Relaxed structures: Ti3Nb2CN4

The amount of Hf in Ti3Nb2CN4 was varied, by putting it in place of one Ti atom (next to 2 C and 4 N) in cells of 30 and 20 atoms. In each cell the atoms and the lattice relaxed.

Ti3Nb2CN4 (C2/m), relaxed in PBEsol (VASP):
{"group": "C2/m", "cell": {"a": 10.111, "b": 3.028, "c": 7.442, "beta": 119.55}, "sites": [["C", "2d", 0, 0.5, 0.5], ["N", "4i", 0.0905, 0, 0.8989], ["N", "4i", 0.1974, 0.5, 0.3022], ["Nb", "4i", 0.1957, 0.5, 0.7971], ["Ti", "2b", 0, 0.5, 0], ["Ti", "4i", 0.0992, 0, 0.402]]}

Hf substituting for Ti (next to 2 C and 4 N) in Ti3Nb2CN4 (C2/m), 11.1% Hf, relaxed in r2SCAN (VASP):
30
Lattice="5.1328 -4.6001 -0.0038 5.1328 4.6001 -0.0038 -3.7377 0 6.5384" pbc="T T T"
N 3.806 -1.533 0.618
N 8.981 0.007 0.652
N 3.848 1.526 0.656
Nb 7.543 -1.533 1.305
Nb 2.345 0.042 1.324
Nb 7.478 1.491 1.32
N 0.906 -1.533 1.971
N 6.05 0.024 1.962
N 0.917 1.51 1.965
Hf 4.689 -1.533 2.616
Ti -0.5 -0.035 2.641
Ti 4.633 1.569 2.637
C 3.244 -3.092 3.274
C 3.244 0.026 3.274
C 3.253 3.067 3.264
Ti 1.879 -1.533 3.904
Ti 7.047 0.004 3.914
Ti 1.915 1.53 3.918
N 5.627 -1.533 4.609
N 0.497 0.002 4.562
N 5.63 1.531 4.559
Nb -0.976 -1.533 5.205
Nb 4.129 0.023 5.236
Nb -1.004 1.51 5.24
N 2.691 -1.533 5.88
N -2.446 -0.024 5.884
N 2.687 1.557 5.88
Ti 1.407 -3.081 6.487
Ti 1.407 0.014 6.487
Ti 1.383 3.067 6.53

Hf substituting for Ti (next to 2 C and 4 N) in Ti3Nb2CN4 (C2/m), 11.1% Hf, relaxed in PBEsol (VASP):
30
Lattice="5.0863 -4.5664 0.0007 5.0863 4.5664 0.0007 -3.6983 0 6.4916" pbc="T T T"
Ti 5.084 3.044 0.003
N 3.771 -1.522 0.614
N 8.889 0.006 0.66
N 3.803 1.516 0.659
Nb 7.466 -1.522 1.293
Nb 2.321 0.026 1.307
Nb 7.408 1.496 1.308
N 0.899 -1.522 1.962
N 6.005 0.028 1.951
N 0.919 1.494 1.95
Hf 4.648 -1.522 2.602
Ti -0.486 -0.033 2.616
Ti 4.601 1.555 2.617
C 3.226 3.044 3.244
C 3.213 -3.074 3.257
C 3.213 0.03 3.257
Ti 1.853 -1.522 3.889
Ti 6.973 0.003 3.898
Ti 1.887 1.519 3.897
N 0.494 0.002 4.53
N 5.58 1.52 4.53
N 5.576 -1.522 4.588
Nb -0.953 -1.522 5.173
Nb 4.111 0.026 5.207
Nb -0.975 1.496 5.207
N 2.684 -1.522 5.837
N -2.41 -0.021 5.836
N 2.676 1.543 5.837
Ti 1.394 -3.06 6.455
Ti 1.394 0.016 6.455

Hf substituting for Ti (next to 2 C and 4 N) in Ti3Nb2CN4 (C2/m), 16.7% Hf, relaxed in r2SCAN (VASP):
20
Lattice="-5.1531 1.5291 0.0147 0.0078 6.1421 -0.001 -1.3888 -1.5362 -6.5498" pbc="T T T"
N -2.639 1.538 -5.917
N -2.74 4.598 -5.906
Nb -4.155 0.1 -5.242
Nb -4.192 2.967 -5.207
N -5.593 4.581 -4.584
N -5.664 1.559 -4.538
Ti -1.899 1.532 -3.906
Hf -1.832 4.606 -3.918
C -3.308 0.013 -3.257
C -3.281 3.043 -3.263
Ti -4.645 1.544 -2.606
Ti -4.631 4.566 -2.607
N -0.864 1.546 -1.991
N -0.908 4.599 -1.922
Nb -2.392 2.973 -1.302
Nb -2.378 6.267 -1.302
N -3.787 4.621 -0.659
N -3.914 1.518 -0.624
Ti -5.122 3.067 -0.016
Ti -0.016 4.578 -0.043

Hf substituting for Ti (next to 2 C and 4 N) in Ti3Nb2CN4 (C2/m), 16.7% Hf, relaxed in PBEsol (VASP):
20
Lattice="-5.0987 1.5231 0.0055 0.0039 6.1052 0.0017 -1.3853 -1.529 -6.5111" pbc="T T T"
N -2.646 1.525 -5.868
N -2.713 4.575 -5.878
Nb -4.125 0.062 -5.223
Nb -4.156 2.99 -5.193
N -5.54 4.549 -4.56
N -5.588 1.555 -4.531
Ti -1.882 1.519 -3.886
Hf -1.822 4.576 -3.896
C -3.281 0.022 -3.245
C -3.258 3.019 -3.243
Ti -4.612 1.54 -2.592
Ti -4.592 4.55 -2.595
N -0.881 1.534 -1.97
N -0.902 4.571 -1.908
Nb -2.363 2.985 -1.289
Nb -2.363 6.18 -1.29
N -3.762 4.586 -0.661
N -3.849 1.516 -0.641
Ti -5.074 3.06 -0.024
Ti -0.008 4.555 -0.035
